Relaxed structures: HfZr2SiO8

In HfZr2SiO8, one Si atom in 4 was replaced by Al or Ga. All runs used one cell of 48 atoms, in which the atoms and the lattice relaxed.

Al substituting for Si in HfZr2SiO8 (I-4), 1 in 4, relaxed in PBEsol (VASP):
{"group": "I-4", "cell": {"a": 7.009, "c": 20.696}, "sites": [["Al", "2a", 0, 0, 0], ["Hf", "8g", 0.2468, 0.7518, 0.1241], ["O", "8g", 0.0003, 0.7019, 0.7931], ["O", "8g", 0.0004, 0.7016, 0.2932], ["O", "8g", 0.0004, 0.3015, 0.4188], ["O", "8g", 0.0011, 0.3058, 0.9213], ["O", "8g", 0.0017, 0.7965, 0.5424], ["O", "8g", 0.002, 0.8096, 0.1715], ["O", "8g", 0.0024, 0.8079, 0.669], ["O", "8g", 0.0026, 0.7838, 0.0467], ["Si", "2b", 0, 0, 0.5], ["Si", "2c", 0, 0.5, 0.25], ["Si", "2d", 0, 0.5, 0.75], ["Zr", "4e", 0, 0, 0.2517], ["Zr", "4f", 0, 0.5, 0.0029], ["Zr", "8g", 0.2477, 0.2479, 0.1248]]}

Ga substituting for Si in HfZr2SiO8 (I-4), 1 in 4, relaxed in PBEsol (VASP):
{"group": "I-4", "cell": {"a": 7.02, "c": 20.72}, "sites": [["Ga", "2a", 0, 0, 0], ["Hf", "8g", 0.2466, 0.7517, 0.1244], ["O", "8g", 0.0001, 0.7014, 0.2931], ["O", "8g", 0.0001, 0.7017, 0.793], ["O", "8g", 0.0004, 0.3, 0.4185], ["O", "8g", 0.0013, 0.3049, 0.9211], ["O", "8g", 0.0014, 0.7962, 0.5422], ["O", "8g", 0.0018, 0.8098, 0.1719], ["O", "8g", 0.0023, 0.808, 0.669], ["O", "8g", 0.0028, 0.7779, 0.0483], ["Si", "2b", 0, 0, 0.5], ["Si", "2c", 0, 0.5, 0.25], ["Si", "2d", 0, 0.5, 0.75], ["Zr", "4e", 0, 0, 0.2518], ["Zr", "4f", 0, 0.5, 0.0028], ["Zr", "8g", 0.2478, 0.7522, 0.875]]}
